Relaxed structures: Al2AsSb

In Al2AsSb, one Sb atom in 9 was replaced by Ge or Sn. All runs used one cell of 36 atoms, in which the atoms and the lattice relaxed.

Ge substituting for Sb in Al2AsSb (P3m1), 1 in 9, relaxed in PBE (VASP):
{"group": "R3m", "cell": {"a": 12.557, "c": 20.887}, "sites": [["Al", "3a", 0, 0, 0.2167], ["Al", "3a", 0, 0, 0.5501], ["Al", "3a", 0, 0, 0.8921], ["Al", "9b", 0.2067, 0.1034, 0.0598], ["Al", "9b", 0.2218, 0.4436, 0.0619], ["Al", "9b", 0.2221, 0.111, 0.7299], ["Al", "18c", 0, 0.334, 0.5502], ["As", "9b", 0.2203, 0.1102, 0.8487], ["As", "9b", 0.2216, 0.1108, 0.1796], ["As", "9b", 0.2221, 0.4441, 0.181], ["Ge", "3a", 0, 0, 0.0118], ["Sb", "3a", 0, 0, 0.3458], ["Sb", "3a", 0, 0, 0.6791], ["Sb", "18c", 0.0027, 0.3343, 0.6794]]}

Sn substituting for Sb in Al2AsSb (P3m1), 1 in 9, relaxed in PBE (VASP):
{"group": "R3m", "cell": {"a": 12.612, "c": 20.99}, "sites": [["Al", "3a", 0, 0, 0.2174], ["Al", "3a", 0, 0, 0.5501], ["Al", "3a", 0, 0, 0.8846], ["Al", "9b", 0.2186, 0.1093, 0.0635], ["Al", "9b", 0.2219, 0.4438, 0.0618], ["Al", "9b", 0.222, 0.4439, 0.3948], ["Al", "18c", 0.0013, 0.3339, 0.5505], ["As", "9b", 0.2218, 0.4435, 0.8488], ["As", "9b", 0.222, 0.444, 0.1809], ["As", "9b", 0.222, 0.111, 0.8464], ["Sb", "3a", 0, 0, 0.3463], ["Sb", "3a", 0, 0, 0.6789], ["Sb", "18c", 0.0017, 0.3341, 0.6793], ["Sn", "3a", 0, 0, 0.0108]]}
